Relaxed structures: PdNiCu2

Films of PdNiCu2 with (11-20) faces were cut to different thicknesses. Each has the bulk's composition, and bare surfaces. The in-plane lattice was held at the bulk's, and all atoms relaxed.

The (11-20) surface of PdNiCu2 (R-3m), 3.9 Å film, spin-polarized, relaxed in PBEsol:
12
Lattice="8.3853 -0.0036 0 -0.801 4.4223 0 0 0 15.5929" pbc="T T F"
Pd 4.193 -0.002 6.434
Cu 1.803 1.117 6.599
Cu 5.781 3.301 6.599
Ni -0.401 2.211 6.694
Ni 0 0 7.796
Cu 6.126 1.06 7.796
Pd 3.792 2.209 7.796
Cu 1.458 3.358 7.796
Ni -0.401 2.211 8.899
Cu 1.803 1.117 8.994
Cu 5.781 3.301 8.994
Pd 4.193 -0.002 9.159

The (11-20) surface of PdNiCu2 (R-3m), 5.2 Å film, spin-polarized, relaxed in PBEsol:
16
Lattice="8.3853 -0.0036 0 -0.801 4.4223 0 0 0 16.8894" pbc="T T F"
Pd 4.193 -0.002 6.362
Cu 1.805 1.126 6.659
Cu 5.779 3.293 6.659
Ni -0.401 2.211 6.777
Cu 6.131 1.046 7.738
Cu 1.453 3.373 7.738
Ni 0 0 7.804
Pd 3.792 2.209 7.759
Pd 4.193 -0.002 9.13
Ni -0.401 2.211 9.085
Cu 1.854 1.161 9.151
Cu 5.73 3.257 9.151
Ni 0 0 10.112
Cu 6.18 1.082 10.23
Cu 1.404 3.337 10.23
Pd 3.792 2.209 10.527

The (11-20) surface of PdNiCu2 (R-3m), 6.5 Å film, spin-polarized, relaxed in PBEsol:
20
Lattice="8.3853 -0.0036 0 -0.801 4.4223 0 0 0 18.1858" pbc="T T F"
Pd 4.193 -0.002 6.384
Cu 1.783 1.09 6.644
Cu 5.801 3.328 6.644
Ni -0.401 2.211 6.797
Pd 3.792 2.209 7.693
Cu 6.139 1.07 7.775
Cu 1.445 3.349 7.775
Ni 0 0 7.854
Pd 4.193 -0.002 9.093
Cu 1.828 1.143 9.093
Ni -0.401 2.211 9.093
Cu 5.756 3.276 9.093
Ni 0 0 10.332
Cu 6.139 1.07 10.411
Cu 1.445 3.349 10.411
Pd 3.792 2.209 10.492
Ni -0.401 2.211 11.389
Cu 1.783 1.09 11.542
Cu 5.801 3.328 11.542
Pd 4.193 -0.002 11.802

The (11-20) surface of PdNiCu2 (R-3m), 7.8 Å film, spin-polarized, relaxed in PBEsol:
24
Lattice="8.3853 -0.0036 0 -0.801 4.4223 0 0 0 19.4823" pbc="T T F"
Pd 4.193 -0.002 6.338
Cu 1.778 1.083 6.666
Cu 5.806 3.336 6.666
Ni -0.401 2.211 6.822
Pd 3.792 2.209 7.682
Cu 6.138 1.075 7.776
Cu 1.447 3.344 7.776
Ni 0 0 7.905
Pd 4.193 -0.002 9.041
Cu 1.823 1.139 9.127
Ni -0.401 2.211 9.124
Cu 5.761 3.28 9.127
Ni 0 0 10.358
Cu 6.162 1.069 10.355
Pd 3.792 2.209 10.441
Cu 1.423 3.35 10.355
Ni -0.401 2.211 11.577
Cu 1.847 1.133 11.707
Cu 5.737 3.286 11.707
Pd 4.193 -0.002 11.8
Ni 0 0 12.661
Cu 6.206 1.125 12.816
Cu 1.378 3.294 12.816
Pd 3.792 2.209 13.144
